Relaxed structures: LaCuO3

One point defect at a time was put into LaCuO3: O vacancy (5-fold site); O vacancy (6-fold site); O interstitial. The perfect cell has 40 atoms. Its lattice was held, and the atoms relaxed.

LaCuO3 (Imma), relaxed in r2SCAN:
{"group": "Imma", "cell": {"a": 5.417, "b": 7.678, "c": 5.506}, "sites": [["Cu", "4a", 0, 0, 0], ["La", "4e", 0, 0.25, 0.4974], ["O", "4e", 0, 0.25, 0.9426], ["O", "8g", 0.25, 0.0305, 0.25]]}

LaCuO3 (Imma), relaxed in PBEsol:
{"group": "Imma", "cell": {"a": 5.378, "b": 7.628, "c": 5.495}, "sites": [["Cu", "4a", 0, 0, 0], ["La", "4e", 0, 0.25, 0.4969], ["O", "4e", 0, 0.25, 0.9381], ["O", "8g", 0.25, 0.0334, 0.25]]}

A neutral O vacancy (5-fold site) in LaCuO3 (Imma), 40-atom cell, relaxed in r2SCAN:
{"group": "Fmm2", "cell": {"a": 10.834, "b": 15.355, "c": 11.012}, "sites": [["Cu", "8c", 0, 0.122, 0.1247], ["Cu", "8c", 0, 0.1249, 0.6242], ["Cu", "16e", 0.2485, 0.1237, 0.8752], ["La", "4a", 0, 0, 0.3802], ["La", "4a", 0, 0, 0.8755], ["La", "8b", 0.25, 0.25, 0.1262], ["La", "8c", 0, 0.246, 0.3717], ["La", "8d", 0.2419, 0, 0.6239], ["O", "4a", 0, 0, 0.6521], ["O", "8b", 0.25, 0.25, 0.4043], ["O", "8c", 0, 0.2446, 0.5934], ["O", "8d", 0.2469, 0, 0.8457], ["O", "16e", 0.1199, 0.1321, 0.2456], ["O", "16e", 0.1214, 0.1023, 0.0082], ["O", "16e", 0.1251, 0.1083, 0.497], ["O", "16e", 0.1258, 0.1421, 0.751]]}

A neutral O vacancy (5-fold site) in LaCuO3 (Imma), 40-atom cell, relaxed in PBEsol:
{"group": "Fmm2", "cell": {"a": 10.756, "b": 15.256, "c": 10.989}, "sites": [["Cu", "8c", 0, 0.1221, 0.1246], ["Cu", "8c", 0, 0.125, 0.6243], ["Cu", "16e", 0.2483, 0.1238, 0.8754], ["La", "4a", 0, 0, 0.3786], ["La", "4a", 0, 0, 0.8766], ["La", "8b", 0.25, 0.25, 0.1265], ["La", "8c", 0, 0.2455, 0.3715], ["La", "8d", 0.241, 0, 0.6236], ["O", "4a", 0, 0, 0.6555], ["O", "8b", 0.25, 0.25, 0.4063], ["O", "8c", 0, 0.2456, 0.5918], ["O", "8d", 0.2469, 0, 0.8438], ["O", "16e", 0.1207, 0.133, 0.2464], ["O", "16e", 0.1226, 0.1014, 0.0078], ["O", "16e", 0.1241, 0.1072, 0.4971], ["O", "16e", 0.1254, 0.1438, 0.7506]]}

A neutral O vacancy (6-fold site) in LaCuO3 (Imma), 40-atom cell, relaxed in r2SCAN:
39
Lattice="-5.4171 0 5.506 -5.4171 0 -5.506 5.4171 -7.6777 0" pbc="T T T"
Cu -0.021 -7.656 -5.486
O -3.898 -3.552 -4.17
O -4.079 -0.229 -4.107
O -2.62 -5.697 -3.18
Cu -2.687 -7.656 -2.773
Cu -2.637 -3.852 -2.802
La 0.043 -5.835 -2.684
La -5.423 -1.957 -2.745
O -2.498 -1.995 -2.543
O -1.331 -4.107 -1.476
O 1.354 -7.65 -1.377
O -4.063 -7.412 -1.377
O -1.37 -7.443 -1.356
O -4.063 -4.06 -1.377
O 1.354 -4.057 -1.377
O -0.003 -1.923 -0.307
O -5.628 -1.995 -0.21
La 2.665 -5.835 -0.069
La -2.705 -5.722 -0.006
Cu -5.489 -3.852 0.049
Cu 0.033 -3.833 -0.02
La -2.703 -1.957 -0.008
La -8.181 -1.81 -0.032
Cu -5.433 -0.021 0.016
O 0.051 -5.736 0.276
O -5.506 -5.697 0.427
O -4.227 -3.552 1.417
O -1.354 -3.633 1.377
O -1.354 -0.307 1.377
O -4.047 -0.229 1.354
O -6.771 -0.109 1.377
O -2.76 -5.736 2.477
Cu -8.11 -0.021 2.737
La -0.003 -5.722 2.759
Cu -2.742 -3.833 2.773
La -5.361 -1.81 2.785
O -2.706 -1.923 3.06
O -1.339 -7.443 4.109
O -1.377 -4.107 4.229

A neutral O vacancy (6-fold site) in LaCuO3 (Imma), 40-atom cell, relaxed in PBEsol:
39
Lattice="-5.3781 0 5.4946 -5.3781 0 -5.4946 5.3781 -7.6282 0" pbc="T T T"
Cu -0.021 -7.601 -5.475
O -3.878 -3.504 -4.164
O -4.053 -0.242 -4.095
O -2.603 -5.665 -3.192
Cu -2.668 -7.601 -2.767
Cu -2.622 -3.827 -2.789
La 0.042 -5.799 -2.674
La -5.382 -1.945 -2.747
O -2.485 -1.976 -2.497
O -1.323 -4.099 -1.453
O 1.345 -7.574 -1.374
O -4.034 -7.354 -1.374
O -4.034 -4.051 -1.374
O 1.345 -4.059 -1.374
O -1.365 -7.374 -1.348
O -5.582 -1.976 -0.25
O 0.001 -1.901 -0.324
La 2.647 -5.799 -0.073
La -2.682 -5.689 -0.004
Cu -5.445 -3.827 0.042
Cu 0.032 -3.807 -0.016
La -2.685 -1.945 -0.001
La -8.123 -1.791 -0.034
Cu -5.392 -0.024 0.013
O 0.043 -5.706 0.301
O -5.464 -5.665 0.444
O -4.014 -0.242 1.348
O -1.345 -3.589 1.374
O -4.19 -3.504 1.417
O -1.345 -0.325 1.374
O -6.723 -0.145 1.374
O -2.733 -5.706 2.446
Cu -8.053 -0.024 2.734
La -0.007 -5.689 2.752
Cu -2.721 -3.807 2.763
La -5.322 -1.791 2.782
O -2.69 -1.901 3.071
O -1.324 -7.374 4.095
O -1.366 -4.099 4.2

A neutral O interstitial in LaCuO3 (Imma), 40-atom cell, relaxed in r2SCAN:
{"group": "C2/m", "cell": {"a": 11.012, "b": 10.834, "c": 9.448, "beta": 125.65}, "sites": [["Cu", "2c", 0, 0, 0.5], ["Cu", "2d", 0, 0.5, 0.5], ["Cu", "4f", 0.25, 0.25, 0.5], ["Cu", "4g", 0, 0.2432, 0], ["Cu", "4i", 0.2473, 0.5, 0.9986], ["La", "4i", 0.1243, 0.5, 0.24], ["La", "4i", 0.14, 0, 0.2861], ["La", "8j", 0.1267, 0.2537, 0.7487], ["O", "2a", 0, 0, 0], ["O", "4i", 0.141, 0, 0.7511], ["O", "4i", 0.1468, 0.5, 0.748], ["O", "8j", 0.1085, 0.3807, 0.9805], ["O", "8j", 0.1133, 0.3763, 0.4727], ["O", "8j", 0.1192, 0.1279, 0.4943], ["O", "8j", 0.1424, 0.2435, 0.2483], ["O", "8j", 0.144, 0.1464, 0.9836]]}

A neutral O interstitial in LaCuO3 (Imma), 40-atom cell, relaxed in PBEsol:
{"group": "C2/m", "cell": {"a": 10.989, "b": 10.756, "c": 9.401, "beta": 125.77}, "sites": [["Cu", "2c", 0, 0, 0.5], ["Cu", "2d", 0, 0.5, 0.5], ["Cu", "4f", 0.25, 0.25, 0.5], ["Cu", "4g", 0, 0.2435, 0], ["Cu", "4i", 0.2479, 0.5, 0.9981], ["La", "4i", 0.1251, 0.5, 0.2393], ["La", "4i", 0.1407, 0, 0.2892], ["La", "8j", 0.1267, 0.2543, 0.7479], ["O", "2a", 0, 0, 0], ["O", "4i", 0.1437, 0, 0.7516], ["O", "4i", 0.1516, 0.5, 0.7478], ["O", "8j", 0.1072, 0.3801, 0.9773], ["O", "8j", 0.1118, 0.3771, 0.4683], ["O", "8j", 0.1173, 0.1289, 0.4925], ["O", "8j", 0.141, 0.146, 0.9808], ["O", "8j", 0.1463, 0.2432, 0.2491]]}
